Trigonal Na2VOsO6 from first principles

Na2VOsO6 was built from Li2NbOsO6 (R-3; itself made from LiOsO3 by substitution) by replacing Li by Na, then replacing Nb by V.

The geometry is from PBEsol (Quantum ESPRESSO, 50 Ry cutoff) under symmetry constraints. Values from the machine-learned potential CHGNet 0.3.0 follow a separate relaxation.

Computing times, on virtual CPUs of a shared server
Method | k-points | One run
PBEsol (Quantum ESPRESSO) | 7×7×7 | 99 s on 6 CPUs
CHGNet 0.3.0 | n/a | under 1 s on 1 CPU
One run is the wall time to compute the 10-atom cell from scratch, at fixed geometry with those k-points, plus any analysis of its bands, orbitals and charges, which differs between methods.

The density of states is a broadened average over interpolated bands, and can be 20% or more from the value at the Fermi level itself.

Property | Method and value
Formation energy (eV/atom) | PBEsol gives −1.832
Volume per atom (Å³) | PBEsol gives 10.61, CHGNet 0.3.0 gives 10.99
Bulk modulus (GPa) | CHGNet 0.3.0 gives 123
Density of states at E_F (states/eV per atom) | PBEsol gives 0.33

It has no band gap in PBEsol, and the states at the Fermi level are mainly Os d and O p.

At 0 K, CHGNet 0.3.0 finds no imaginary vibration in a supercell of 80 atoms.

The crystal is trigonal (R-3). Its primitive cell in fractional coordinates:
a, b, c = 5.315, 5.315, 5.315 Å; α, β, γ = 59.98°, 59.98°, 59.98°
Na 0.75 0.75 0.75
Na 0.25 0.25 0.25
O 0.2826 0.748 0.2215
O 0.2215 0.2826 0.748
O 0.748 0.2215 0.2826
O 0.7785 0.7174 0.252
O 0.252 0.7785 0.7174
O 0.7174 0.252 0.7785
V 0.5 0.5 0.5
Os 0 0 0